Relaxed structures: VNbS4

In VNbS4, every S atom was replaced by Se or Te. Each began in the structure of VNbS4, and the atoms and the lattice relaxed within its symmetry.

VNbTe4 (P-6m2), spin-polarized, relaxed in PBE+D3(BJ) (VASP):
{"group": "P-6m2", "cell": {"a": 3.584, "c": 13.352}, "sites": [["Nb", "1d", "1/3", "2/3", 0.5], ["Te", "2g", 0, 0, 0.3609], ["Te", "2h", "1/3", "2/3", 0.1291], ["V", "1a", 0, 0, 0]]}

VNbSe4 (P-6m2), held on the lattice of VNbS4, spin-polarized, relaxed in PBE+D3(BJ) (VASP):
{"group": "P-6m2", "cell": {"a": 3.228, "c": 11.707}, "sites": [["Nb", "1d", "1/3", "2/3", 0.5], ["Se", "2g", 0, 0, 0.3527], ["Se", "2h", "1/3", "2/3", 0.1344], ["V", "1a", 0, 0, 0]]}
